Relaxed structures: Ba4Ag3Cu

One point defect at a time was put into Ba4Ag3Cu: Ba vacancy (next to 7 Ag); C interstitial. The perfect cell has 32 atoms. Its lattice was held, and the atoms relaxed.

Ba4Ag3Cu (Pmm2), relaxed in r2SCAN:
{"group": "Pmm2", "cell": {"a": 4.689, "b": 4.828, "c": 12.555}, "sites": [["Ag", "1a", 0, 0, 0.5865], ["Ag", "1c", 0.5, 0, 0.0753], ["Ag", "1d", 0.5, 0.5, 0.2073], ["Ba", "1a", 0, 0, 0.2812], ["Ba", "1b", 0, 0.5, 0.0005], ["Ba", "1c", 0.5, 0, 0.779], ["Ba", "1d", 0.5, 0.5, 0.5095], ["Cu", "1b", 0, 0.5, 0.6987]]}

Ba4Ag3Cu (Pmm2), relaxed in PBEsol:
{"group": "Pmm2", "cell": {"a": 4.585, "b": 4.735, "c": 12.29}, "sites": [["Ag", "1b", 0, 0.5, 0.5862], ["Ag", "1c", 0.5, 0, 0.2074], ["Ag", "1d", 0.5, 0.5, 0.0753], ["Ba", "1a", 0, 0, 0.9996], ["Ba", "1b", 0, 0.5, 0.2822], ["Ba", "1c", 0.5, 0, 0.5088], ["Ba", "1d", 0.5, 0.5, 0.7797], ["Cu", "1a", 0, 0, 0.699]]}

A neutral Ba vacancy (next to 7 Ag) in Ba4Ag3Cu (Pmm2), 32-atom cell, relaxed in r2SCAN:
{"group": "Fmm2", "cell": {"a": 9.655, "b": 18.758, "c": 25.11}, "sites": [["Ag", "4a", 0, 0, 0.4602], ["Ag", "4a", 0, 0, 0.9483], ["Ag", "8c", 0, 0.1236, 0.7116], ["Ag", "8c", 0, 0.1289, 0.2099], ["Ag", "8c", 0, 0.2486, 0.459], ["Ag", "16e", 0.25, 0.1285, 0.1458], ["Ba", "4a", 0, 0, 0.609], ["Ba", "8b", 0.25, 0.25, 0.2486], ["Ba", "8c", 0, 0.1236, 0.3624], ["Ba", "8c", 0, 0.1264, 0.8594], ["Ba", "8c", 0, 0.2471, 0.6082], ["Ba", "8d", 0.2403, 0, 0.2429], ["Ba", "16e", 0.2419, 0.1216, 0.9993], ["Cu", "8b", 0.25, 0.25, 0.4052], ["Cu", "8d", 0.2473, 0, 0.4014]]}

A neutral Ba vacancy (next to 7 Ag) in Ba4Ag3Cu (Pmm2), 32-atom cell, relaxed in PBEsol:
{"group": "Fmm2", "cell": {"a": 9.47, "b": 18.339, "c": 24.58}, "sites": [["Ag", "4a", 0, 0, 0.4596], ["Ag", "4a", 0, 0, 0.9488], ["Ag", "8c", 0, 0.1233, 0.7118], ["Ag", "8c", 0, 0.1285, 0.21], ["Ag", "8c", 0, 0.2482, 0.4593], ["Ag", "16e", 0.2495, 0.1277, 0.1458], ["Ba", "4a", 0, 0, 0.6089], ["Ba", "8b", 0.25, 0.25, 0.2488], ["Ba", "8c", 0, 0.1242, 0.3615], ["Ba", "8c", 0, 0.1268, 0.8591], ["Ba", "8c", 0, 0.247, 0.6079], ["Ba", "8d", 0.2412, 0, 0.2446], ["Ba", "16e", 0.242, 0.1217, 0.9994], ["Cu", "8b", 0.25, 0.25, 0.4047], ["Cu", "8d", 0.2465, 0, 0.4007]]}

A neutral C interstitial in Ba4Ag3Cu (Pmm2), 32-atom cell, relaxed in r2SCAN:
{"group": "Fmm2", "cell": {"a": 9.655, "b": 18.758, "c": 25.11}, "sites": [["Ag", "8b", 0.25, 0.25, 0.1992], ["Ag", "8c", 0, 0.1261, 0.8974], ["Ag", "8c", 0, 0.1285, 0.3957], ["Ag", "8d", 0.2474, 0, 0.2183], ["Ag", "16e", 0.2497, 0.1268, 0.4619], ["Ba", "4a", 0, 0, 0.496], ["Ba", "4a", 0, 0, 0.9976], ["Ba", "8b", 0.25, 0.25, 0.3614], ["Ba", "8c", 0, 0.1277, 0.2443], ["Ba", "8c", 0, 0.1337, 0.751], ["Ba", "8c", 0, 0.2464, 0.0041], ["Ba", "8d", 0.2499, 0, 0.3583], ["Ba", "16e", 0.2265, 0.1099, 0.6101], ["C", "4a", 0, 0, 0.6016], ["Cu", "4a", 0, 0, 0.1576], ["Cu", "4a", 0, 0, 0.6746], ["Cu", "8c", 0, 0.2496, 0.6495]]}

A neutral C interstitial in Ba4Ag3Cu (Pmm2), 32-atom cell, relaxed in PBEsol:
{"group": "Fmm2", "cell": {"a": 9.47, "b": 18.339, "c": 24.58}, "sites": [["Ag", "8b", 0.25, 0.25, 0.1999], ["Ag", "8c", 0, 0.1263, 0.8973], ["Ag", "8c", 0, 0.1291, 0.3951], ["Ag", "8d", 0.2456, 0, 0.2188], ["Ag", "16e", 0.2498, 0.1272, 0.4619], ["Ba", "4a", 0, 0, 0.4949], ["Ba", "4a", 0, 0, 0.9984], ["Ba", "8b", 0.25, 0.25, 0.3602], ["Ba", "8c", 0, 0.1281, 0.2452], ["Ba", "8c", 0, 0.1338, 0.7514], ["Ba", "8c", 0, 0.247, 0.0042], ["Ba", "8d", 0.2498, 0, 0.3584], ["Ba", "16e", 0.2271, 0.1103, 0.6099], ["C", "4a", 0, 0, 0.601], ["Cu", "4a", 0, 0, 0.1576], ["Cu", "4a", 0, 0, 0.6755], ["Cu", "8c", 0, 0.2498, 0.6491]]}
